KLiBi2O6 (R32)

KLiBi2O6 was derived from LiNbO3 (R-3c) by replacing Nb by Bi, then replacing 50% of the Li by K in an ordered pattern.

PBEsol: plane-wave DFT (VASP), gave the structure
HSE06@PBE: hybrid DFT (GPAW), at the PBEsol geometry
MACE-MPA-0: machine-learned potential, relaxed for itself
SCAN: meta-GGA DFT (VASP), at the PBEsol geometry

Computing times, on virtual CPUs of a shared server
Method | k-points | One run
PBEsol (VASP) | 6×6×6 | not given
SCAN (VASP) | 6×6×6 | not given
HSE06@PBE (GPAW) | 3×3×3 | 1.8 min on 4 CPUs
MACE-MPA-0 | n/a | under 1 s on 1 CPU
One run is the wall time to compute the 10-atom cell from scratch, at fixed geometry with those k-points, plus any analysis of its bands, orbitals and charges, which differs between methods.

A machine-learned potential finds that this structure, once disturbed, distorts and gains at least 20 meV per atom. Spin-orbit coupling is left out of the properties listed below, though the crystal holds Bi.

data_KLiBi2O6
_symmetry_space_group_name_H-M 'R32'
_symmetry_Int_Tables_number 155
_cell_length_a 5.745
_cell_length_b 5.745
_cell_length_c 14.265
_cell_angle_alpha 90
_cell_angle_beta 90
_cell_angle_gamma 120
loop_
_atom_site_label
_atom_site_fract_x
_atom_site_fract_y
_atom_site_fract_z
K1 0 0 0
Li1 0 0 0.5
O1 0 0.3773 0.5
O2 0 0.5688 0
Bi1 0 0 0.2484

K has 3 O at 2.48 Å; Li has 3 O at 2.17 Å; Bi has 6 O at 2.09 to 2.15 Å.

Property | PBEsol | HSE06@PBE | MACE-MPA-0 | SCAN
Band gap (eV) | 0.25 | 0.88 | n/a | 0.34
Formation energy (eV/atom) | −1.165 | n/a | −1.238 | n/a
Volume per atom (Å³) | 13.59 | n/a | 14.20 | n/a

The PBEsol gap is so narrow that the bands may be crossed or inverted.

At 0 K, MACE-MPA-0 finds it unstable, with imaginary vibration at the zone centre (down to 167i cm⁻¹).